NiCuAl (Imma)

NiCuAl was modelled from CoCuAl (Ima2; itself made from Al2Cu by substitution) by replacing Co by Ni.

VASP relaxed the cell in PBEsol, with PBE PAW potentials (Al, Ni, Cu), a 500 eV cutoff, Gaussian smearing of 0.1 eV. That geometry also served for the hybrid HISS (our DFT code). A copy was also relaxed with the machine-learned potential MACE-MPA-0.

Computing times, on virtual CPUs of a shared Intel Xeon server
Method | k-points | One run
PBEsol (VASP) | 11×11×11 | not given
MS-PBEl (VASP) | 11×11×11 | not given
HISS (our DFT code) | 9×9×9 | 12 min on 8 CPUs
MACE-MPA-0 | n/a | under 1 s on 1 CPU
One run is the wall time to compute the 6-atom cell from scratch, at fixed geometry with those k-points, plus any analysis of its bands, orbitals and charges, which differs between methods.

A machine-learned potential finds that this structure, once disturbed, distorts and gains at least 103 meV per atom. The properties listed below are for a state with no moment on Ni. HISS tends to make a metal's bands too wide and its moments too large, so a GGA is often nearer to measurement. HISS is a doubly range-separated hybrid on PBE, with exact exchange only at middle range. The density of states is a broadened average over interpolated bands, and can be 20% or more from the value at the Fermi level itself.

Orthorhombic, Imma (No. 74), with a = 4.598 Å, b = 4.827 Å, c = 6.622 Å
Al 4e (0, 1/4, 0.129)
Ni 4b (0, 0, 1/2)
Cu 4d (1/4, 1/4, 3/4)

Method | Formation energy (eV/atom) | Volume per atom (Å³) | Bulk modulus (GPa) | Density of states at E_F (states/eV per atom)
PBEsol | −0.226 | 12.25 | n/a | 0.50
HISS | n/a | n/a | n/a | 0.36
MACE-MPA-0 | −0.173 | 12.72 | 139 | n/a

It has no band gap in PBEsol. It has none in HISS either. The force field EAM disagrees on the volume per atom, giving 13.77 Å³.

At 0 K, MACE-MPA-0 finds it unstable, with imaginary vibration at the zone centre (down to 87i cm⁻¹).